Relaxed structures: Ag2PdSn

Biaxial strain was applied to Ag2PdSn in the (100) plane. Positive strain is tensile. Indices refer to the conventional cell of the ordered crystal (Pm). The atoms and the rest of the lattice relaxed, so that the only stress is the imposed one.

Ag2PdSn (Pm), relaxed in r2SCAN (VASP):
{"group": "Pm", "cell": {"a": 5.176, "b": 4.726, "c": 5.817, "beta": 90.91}, "sites": [["Ag", "1a", 0.1519, 0, 0.7362], ["Ag", "1a", 0.1583, 0, 0.2446], ["Ag", "1b", 0.3286, 0.5, 0.0064], ["Ag", "1b", 0.8496, 0.5, 0.2635], ["Pd", "1a", 0.6468, 0, 0.4879], ["Pd", "1b", 0.8286, 0.5, 0.7636], ["Sn", "1a", 0.6776, 0, 0.982], ["Sn", "1b", 0.3585, 0.5, 0.5157]]}

Ag2PdSn (Pm), relaxed in PBEsol (VASP):
{"group": "Pm", "cell": {"a": 5.111, "b": 4.675, "c": 5.759, "beta": 90.64}, "sites": [["Ag", "1a", 0.1539, 0, 0.7397], ["Ag", "1a", 0.1582, 0, 0.2475], ["Ag", "1b", 0.3291, 0.5, 0.0063], ["Ag", "1b", 0.8468, 0.5, 0.2595], ["Pd", "1a", 0.6507, 0, 0.489], ["Pd", "1b", 0.8314, 0.5, 0.7598], ["Sn", "1a", 0.6751, 0, 0.9839], ["Sn", "1b", 0.3549, 0.5, 0.5143]]}

Ag2PdSn (Pm), -0.5% biaxial strain in the (100) plane, relaxed in r2SCAN (VASP):
{"group": "Pm", "cell": {"a": 5.211, "b": 4.702, "c": 5.788, "beta": 91.07}, "sites": [["Ag", "1a", 0.1497, 0, 0.7351], ["Ag", "1a", 0.1583, 0, 0.2436], ["Ag", "1b", 0.3283, 0.5, 0.0055], ["Ag", "1b", 0.8522, 0.5, 0.2655], ["Pd", "1a", 0.6462, 0, 0.487], ["Pd", "1b", 0.8273, 0.5, 0.7657], ["Sn", "1a", 0.6768, 0, 0.9828], ["Sn", "1b", 0.3612, 0.5, 0.5149]]}

Ag2PdSn (Pm), -0.5% biaxial strain in the (100) plane, relaxed in PBE (GPAW):
{"group": "Pm", "cell": {"a": 5.278, "b": 4.735, "c": 5.831, "beta": 91.29}, "sites": [["Ag", "1a", 0.1466, 0, 0.7322], ["Ag", "1a", 0.1592, 0, 0.2417], ["Ag", "1b", 0.3266, 0.5, 0.0029], ["Ag", "1b", 0.8557, 0.5, 0.2689], ["Pd", "1a", 0.6472, 0, 0.4871], ["Pd", "1b", 0.8246, 0.5, 0.7696], ["Sn", "1a", 0.6747, 0, 0.9845], ["Sn", "1b", 0.3654, 0.5, 0.513]]}

Ag2PdSn (Pm), -0.5% biaxial strain in the (100) plane, relaxed in PBEsol (SIESTA):
{"group": "Pm", "cell": {"a": 5.157, "b": 4.673, "c": 5.757, "beta": 90.96}, "sites": [["Ag", "1a", 0.1512, 0, 0.7389], ["Ag", "1a", 0.1581, 0, 0.247], ["Ag", "1b", 0.3267, 0.5, 0.0063], ["Ag", "1b", 0.8485, 0.5, 0.261], ["Pd", "1a", 0.6536, 0, 0.4885], ["Pd", "1b", 0.8324, 0.5, 0.7606], ["Sn", "1a", 0.6719, 0, 0.9842], ["Sn", "1b", 0.3576, 0.5, 0.5135]]}

Ag2PdSn (Pm), -1% biaxial strain in the (100) plane, relaxed in r2SCAN (VASP):
{"group": "Pm", "cell": {"a": 5.25, "b": 4.678, "c": 5.759, "beta": 91.3}, "sites": [["Ag", "1a", 0.1468, 0, 0.733], ["Ag", "1a", 0.1587, 0, 0.2418], ["Ag", "1b", 0.3274, 0.5, 0.0038], ["Ag", "1b", 0.8559, 0.5, 0.2687], ["Pd", "1a", 0.6456, 0, 0.4861], ["Pd", "1b", 0.8252, 0.5, 0.7688], ["Sn", "1a", 0.6759, 0, 0.984], ["Sn", "1b", 0.3645, 0.5, 0.5138]]}

Ag2PdSn (Pm), -1% biaxial strain in the (100) plane, relaxed in PBE (GPAW):
{"group": "Pm", "cell": {"a": 5.325, "b": 4.711, "c": 5.802, "beta": 91.69}, "sites": [["Ag", "1a", 0.1422, 0, 0.7283], ["Ag", "1a", 0.1606, 0, 0.238], ["Ag", "1b", 0.3245, 0.5, 0.9995], ["Ag", "1b", 0.8616, 0.5, 0.2749], ["Pd", "1a", 0.6467, 0, 0.4864], ["Pd", "1b", 0.8205, 0.5, 0.7753], ["Sn", "1a", 0.6735, 0, 0.987], ["Sn", "1b", 0.3703, 0.5, 0.5106]]}

Ag2PdSn (Pm), -1% biaxial strain in the (100) plane, relaxed in PBEsol (SIESTA):
{"group": "Pm", "cell": {"a": 5.192, "b": 4.65, "c": 5.728, "beta": 91.25}, "sites": [["Ag", "1a", 0.1487, 0, 0.7367], ["Ag", "1a", 0.1578, 0, 0.2449], ["Ag", "1b", 0.3269, 0.5, 0.0059], ["Ag", "1b", 0.851, 0.5, 0.2637], ["Pd", "1a", 0.6525, 0, 0.4877], ["Pd", "1b", 0.8318, 0.5, 0.7634], ["Sn", "1a", 0.6712, 0, 0.9845], ["Sn", "1b", 0.3601, 0.5, 0.5132]]}

Ag2PdSn (Pm), -1.5% biaxial strain in the (100) plane, relaxed in r2SCAN (VASP):
{"group": "Pm", "cell": {"a": 5.325, "b": 4.654, "c": 5.73, "beta": 92.08}, "sites": [["Ag", "1a", 0.138, 0, 0.724], ["Ag", "1a", 0.1624, 0, 0.2333], ["Ag", "1b", 0.3212, 0.5, 0.9956], ["Ag", "1b", 0.8686, 0.5, 0.2821], ["Pd", "1a", 0.6448, 0, 0.4857], ["Pd", "1b", 0.8163, 0.5, 0.7813], ["Sn", "1a", 0.6738, 0, 0.9897], ["Sn", "1b", 0.3748, 0.5, 0.5083]]}

Ag2PdSn (Pm), -1.5% biaxial strain in the (100) plane, relaxed in PBE (GPAW):
{"group": "Pm", "cell": {"a": 5.393, "b": 4.687, "c": 5.773, "beta": 92.36}, "sites": [["Ag", "1a", 0.1347, 0, 0.7204], ["Ag", "1a", 0.1637, 0, 0.2304], ["Ag", "1b", 0.3191, 0.5, 0.992], ["Ag", "1b", 0.8726, 0.5, 0.287], ["Pd", "1a", 0.6453, 0, 0.4862], ["Pd", "1b", 0.814, 0.5, 0.7861], ["Sn", "1a", 0.6715, 0, 0.992], ["Sn", "1b", 0.3791, 0.5, 0.5058]]}

Ag2PdSn (Pm), -1.5% biaxial strain in the (100) plane, relaxed in PBEsol (VASP):
{"group": "Pm", "cell": {"a": 5.214, "b": 4.604, "c": 5.672, "beta": 91.15}, "sites": [["Ag", "1a", 0.1477, 0, 0.736], ["Ag", "1a", 0.1579, 0, 0.2441], ["Ag", "1b", 0.3291, 0.5, 0.0038], ["Ag", "1b", 0.8541, 0.5, 0.2652], ["Pd", "1a", 0.6487, 0, 0.487], ["Pd", "1b", 0.8281, 0.5, 0.7658], ["Sn", "1a", 0.6728, 0, 0.9858], ["Sn", "1b", 0.3617, 0.5, 0.5121]]}

Ag2PdSn (Pm), -1.5% biaxial strain in the (100) plane, other dimensions held, relaxed in r2SCAN (VASP):
{"group": "Pm", "cell": {"a": 5.177, "b": 4.654, "c": 5.73, "beta": 90.91}, "sites": [["Ag", "1a", 0.1515, 0, 0.7381], ["Ag", "1a", 0.1573, 0, 0.2455], ["Ag", "1b", 0.3307, 0.5, 0.0067], ["Ag", "1b", 0.8498, 0.5, 0.2623], ["Pd", "1a", 0.647, 0, 0.487], ["Pd", "1b", 0.8302, 0.5, 0.7624], ["Sn", "1a", 0.6757, 0, 0.983], ["Sn", "1b", 0.3578, 0.5, 0.5149]]}

Ag2PdSn (Pm), -1.5% biaxial strain in the (100) plane, other dimensions held, relaxed in PBE (GPAW):
{"group": "Pm", "cell": {"a": 5.239, "b": 4.687, "c": 5.773, "beta": 91.06}, "sites": [["Ag", "1a", 0.149, 0, 0.7357], ["Ag", "1a", 0.158, 0, 0.2441], ["Ag", "1b", 0.3294, 0.5, 0.0049], ["Ag", "1b", 0.8522, 0.5, 0.2649], ["Pd", "1a", 0.6479, 0, 0.4872], ["Pd", "1b", 0.8283, 0.5, 0.7654], ["Sn", "1a", 0.674, 0, 0.9843], ["Sn", "1b", 0.3612, 0.5, 0.5135]]}

Ag2PdSn (Pm), -1.5% biaxial strain in the (100) plane, other dimensions held, relaxed in PBEsol (SIESTA):
{"group": "Pm", "cell": {"a": 5.124, "b": 4.626, "c": 5.699, "beta": 90.86}, "sites": [["Ag", "1a", 0.1518, 0, 0.7401], ["Ag", "1a", 0.1578, 0, 0.2475], ["Ag", "1b", 0.3283, 0.5, 0.0066], ["Ag", "1b", 0.8476, 0.5, 0.2599], ["Pd", "1a", 0.6537, 0, 0.4885], ["Pd", "1b", 0.8337, 0.5, 0.7594], ["Sn", "1a", 0.6713, 0, 0.9848], ["Sn", "1b", 0.3557, 0.5, 0.5132]]}
